Crystal record: La3Zn2Ga2 (C2/m)

This crystal was modelled from La3Cu2Si2 (C2/m) by replacing Si by Ga, then replacing Cu by Zn.

The DFT code relaxed the cell in r2SCAN, with the DFT code's soft PAW datasets, plane waves to 500 eV, Gaussian smearing of 0.1 eV. A copy was also relaxed with the hybrid HSE06 and PBEsol.

Computing times, on virtual CPUs of a shared AMD EPYC server
Method | k-points | One run
r2SCAN | 9×9×5 | 89 s on 1 CPU
PBEsol | 9×9×5 | 64 s on 1 CPU
HSE06 | 7×7×4 | 58 s on 4 CPUs
One run is the wall time to compute the 7-atom cell from scratch, at fixed geometry with those k-points, plus any analysis of its bands, orbitals and charges, which differs between methods.

HSE06 tends to make a metal's bands too wide and its moments too large, so a GGA is often nearer to measurement. The density of states is a broadened average over interpolated bands, and can be 20% or more from the value at the Fermi level itself.

Monoclinic, C2/m (No. 12), with a = 11.139 Å, b = 4.626 Å, c = 7.118 Å, β = 105.9°
Ga 4i (0.5180, 0, 0.323)
Zn 4i (0.3011, 0, 0.070)
La 2a (0, 0, 0), 4i (0.1734, 0, 0.603)

Property | r2SCAN | HSE06 | PBEsol
Formation energy (eV/atom) | −0.541 | −0.544 | −0.473
Volume per atom (Å³) | 25.19 | 25.60 | 23.82
Density of states at E_F (states/eV per atom) | 0.63 | 0.48 | 0.72

It has no band gap in r2SCAN. It has none in HSE06 either. The machine-learned potential PET-OMAD-S has no result, as it relaxes the parent to another structure.